Relaxed structures: Pb5SnSe6

In Pb5SnSe6, one Pb atom in 10 (site 3 of 3) was replaced by Al, Ag or In. All runs used one cell of 24 atoms, in which the atoms and the lattice relaxed.

Pb5SnSe6 (P2/m), relaxed in PBE (VASP):
{"group": "P2/m", "cell": {"a": 7.584, "b": 4.378, "c": 10.728, "beta": 90.0}, "sites": [["Pb", "1e", 0.5, 0.5, 0], ["Pb", "2m", 0.3331, 0, 0.6691], ["Pb", "2n", 0.1665, 0.5, 0.333], ["Se", "1c", 0, 0, 0.5], ["Se", "1h", 0.5, 0.5, 0.5], ["Se", "2m", 0.3291, 0, 0.1645], ["Se", "2n", 0.1626, 0.5, 0.8377], ["Sn", "1a", 0, 0, 0]]}

Pb5SnSe6 (P2/m), relaxed in LDA (CP2K):
{"group": "P2/m", "cell": {"a": 7.328, "b": 4.229, "c": 10.366, "beta": 90.01}, "sites": [["Pb", "1e", 0.5, 0.5, 0], ["Pb", "2m", 0.3334, 0, 0.6689], ["Pb", "2n", 0.1668, 0.5, 0.3335], ["Se", "1c", 0, 0, 0.5], ["Se", "1h", 0.5, 0.5, 0.5], ["Se", "2m", 0.3295, 0, 0.1648], ["Se", "2n", 0.1629, 0.5, 0.837], ["Sn", "1a", 0, 0, 0]]}

Al substituting for Pb (site 3 of 3) in Pb5SnSe6 (P2/m), 1 in 10, relaxed in PBE (VASP):
24
Lattice="0 -8.7658 0 7.5162 -4.3829 -0.0292 -0.0406 4.3829 10.5117" pbc="T T T"
Pb 3.774 -10.957 0.004
Sn 7.494 -8.718 0.035
Pb 3.782 -6.574 0.035
Sn 7.494 -4.43 0.035
Se 1.226 -6.574 1.677
Se 5.177 -8.495 1.894
Se 5.177 -4.653 1.894
Se 0.914 -2.191 1.931
Pb 2.49 -8.763 3.475
Al 6.262 -6.574 3.471
Pb 2.49 -4.385 3.475
Pb 6.248 -2.191 3.483
Se 7.362 -8.484 5.011
Se 4.074 -6.574 4.968
Se 7.362 -4.664 5.011
Se 3.722 -2.191 5.268
Pb 4.991 -8.719 6.978
Pb 4.991 -4.429 6.978
Pb 1.184 -2.191 6.957
Pb 1.202 2.191 7.029
Se 6.318 -2.191 8.686
Se 2.449 -4.508 8.768
Se 2.449 0.125 8.768
Se 6.187 -6.574 8.876

Al substituting for Pb (site 3 of 3) in Pb5SnSe6 (P2/m), 1 in 10, relaxed in LDA (CP2K):
24
Lattice="0 -8.4408 0 7.2897 -4.2204 -0.0124 -0.0171 4.2204 10.1861" pbc="T T T"
Sn 7.28 -8.41 0.021
Pb 3.662 -6.331 0.01
Sn 7.28 -4.251 0.021
Pb 3.65 -2.11 0.068
Se 1.199 -6.331 1.632
Se 4.998 -8.221 1.82
Se 4.998 -4.44 1.82
Se 0.93 -2.11 1.858
Pb 2.425 -8.44 3.375
Al 6.078 -6.331 3.378
Pb 2.425 -4.222 3.375
Pb 6.066 -2.11 3.392
Se 7.167 -8.213 4.912
Se 3.923 -6.331 4.858
Se 7.167 -4.448 4.912
Se 3.622 -2.11 5.119
Pb 1.193 -6.331 6.741
Pb 4.85 -8.407 6.784
Pb 4.85 -4.254 6.784
Pb 1.176 -2.11 6.776
Se 6.148 -2.11 8.418
Se 2.39 -4.328 8.5
Se 2.39 0.108 8.5
Se 6.019 -6.331 8.613

Ag substituting for Pb (site 3 of 3) in Pb5SnSe6 (P2/m), 1 in 10, relaxed in PBE (VASP):
24
Lattice="0 -8.6694 0 7.4656 -4.3347 0.0101 0.0143 4.3347 10.6562" pbc="T T T"
Sn 7.449 -8.626 0.046
Sn 7.449 -4.378 0.046
Pb 3.727 -2.167 0.12
Se 1.208 -6.502 1.709
Se 5.069 -8.599 1.805
Se 5.069 -4.405 1.805
Se 1.097 -2.167 1.795
Pb 2.488 -8.663 3.541
Ag 6.229 -6.502 3.546
Pb 2.488 -4.341 3.541
Pb 6.227 -2.167 3.565
Se 3.849 -6.502 5.232
Se 7.439 -8.597 5.274
Se 7.439 -4.407 5.274
Se 3.739 -2.167 5.34
Pb 1.263 -6.502 6.983
Pb 4.987 -8.633 7.129
Pb 4.987 -4.371 7.129
Pb 1.23 -2.167 7.112
Se 2.461 -4.367 8.911
Se 6.302 -2.167 8.913
Se 2.461 0.033 8.911
Se 6.257 -6.502 8.975
Pb 3.764 -2.167 10.658

Ag substituting for Pb (site 3 of 3) in Pb5SnSe6 (P2/m), 1 in 10, relaxed in LDA (CP2K):
24
Lattice="0 -8.3678 0 7.219 -4.1839 0.008 0.0113 4.1839 10.3171" pbc="T T T"
Sn 7.213 -8.337 0.029
Sn 7.213 -4.214 0.029
Pb 3.606 -2.092 0.14
Se 1.176 -6.276 1.663
Se 4.894 -8.281 1.772
Se 4.894 -4.271 1.772
Se 1.064 -2.092 1.766
Pb 2.409 -8.365 3.427
Ag 6.025 -6.276 3.432
Pb 2.409 -4.187 3.427
Pb 6.019 -2.092 3.451
Se 7.174 -8.277 5.094
Se 3.732 -6.276 5.053
Se 7.174 -4.275 5.094
Se 3.615 -2.092 5.176
Pb 1.219 -6.276 6.734
Pb 4.821 -8.338 6.901
Pb 4.821 -4.213 6.901
Pb 1.195 -2.092 6.896
Se 2.379 -4.229 8.624
Se 6.084 -2.092 8.605
Se 2.379 0.045 8.624
Se 6.04 -6.276 8.689
Pb 3.635 -2.092 10.301

In substituting for Pb (site 3 of 3) in Pb5SnSe6 (P2/m), 1 in 10, relaxed in PBE (VASP):
24
Lattice="0 -8.7102 0 7.5521 -4.3551 -0.005 -0.0071 4.3551 10.6951" pbc="T T T"
Pb 3.785 -2.178 0.085
Se 1.224 -6.533 1.73
Se 5.082 -8.66 1.78
Se 5.082 -4.406 1.78
Se 1.194 -2.178 1.765
Pb 2.515 -8.711 3.534
Pb 2.515 -4.355 3.534
Pb 6.292 -10.888 3.555
In 6.291 -6.533 3.557
Se 7.527 -8.659 5.32
Se 3.804 -6.533 5.317
Se 7.527 -4.406 5.32
Se 3.774 -2.178 5.354
Pb 1.245 -6.533 7.04
Pb 5.029 -8.696 7.154
Pb 5.029 -4.369 7.154
Pb 1.251 -2.178 7.157
Se 2.475 -4.396 8.937
Se 6.325 -2.178 8.939
Se 2.475 0.041 8.937
Se 6.317 -6.533 8.978
Pb 3.773 -2.178 10.666
Sn 0.001 0.015 10.691
Sn 0.001 4.34 10.691

In substituting for Pb (site 3 of 3) in Pb5SnSe6 (P2/m), 1 in 10, relaxed in r2SCAN (VASP):
24
Lattice="0 -8.6476 0 7.506 -4.3238 -0.0008 -0.0011 4.3238 10.6203" pbc="T T T"
Sn 0.008 -4.306 0.002
Sn 0.008 -0.018 0.002
Pb 3.761 -2.162 0.08
Se 1.219 -6.486 1.715
Se 5.061 -8.578 1.786
Se 5.061 -4.393 1.786
Se 1.165 -2.162 1.771
Pb 6.257 -10.81 3.533
Pb 2.502 -8.648 3.514
In 6.255 -6.486 3.534
Pb 2.502 -4.323 3.514
Se 7.474 -8.577 5.271
Se 3.806 -6.486 5.26
Se 7.474 -4.395 5.271
Se 3.751 -2.162 5.319
Pb 1.243 -6.486 7.002
Pb 5.003 -8.631 7.106
Pb 5.003 -4.341 7.106
Pb 1.243 -2.162 7.101
Se 6.274 -6.486 8.924
Se 2.466 -4.377 8.875
Se 6.296 -2.162 8.868
Se 2.466 0.053 8.875
Pb 3.762 -2.162 10.601

In substituting for Pb (site 3 of 3) in Pb5SnSe6 (P2/m), 1 in 10, relaxed in LDA (CP2K):
24
Lattice="0 -8.4007 0 7.311 -4.2003 0.0036 0.0051 4.2003 10.3481" pbc="T T T"
Sn 0.007 -4.193 0.001
Sn 0.007 -0.008 0.001
Pb 3.658 -2.1 0.087
Se 4.921 -8.35 1.732
Se 1.189 -6.301 1.679
Se 4.921 -4.251 1.732
Se 1.154 -2.1 1.717
Pb 2.443 -8.402 3.431
Pb 2.443 -4.199 3.431
Pb 6.096 -10.501 3.452
In 6.095 -6.301 3.453
Se 3.695 -6.301 5.145
Se 7.29 -8.349 5.151
Se 7.29 -4.252 5.151
Se 3.654 -2.1 5.18
Pb 1.221 -6.301 6.811
Pb 4.877 -4.209 6.929
Pb 1.221 -2.1 6.927
Pb 4.877 0.009 6.929
Se 2.41 -4.241 8.643
Se 6.131 -2.1 8.646
Se 2.41 0.041 8.643
Se 6.113 -6.301 8.681
Pb 3.666 -2.1 10.319
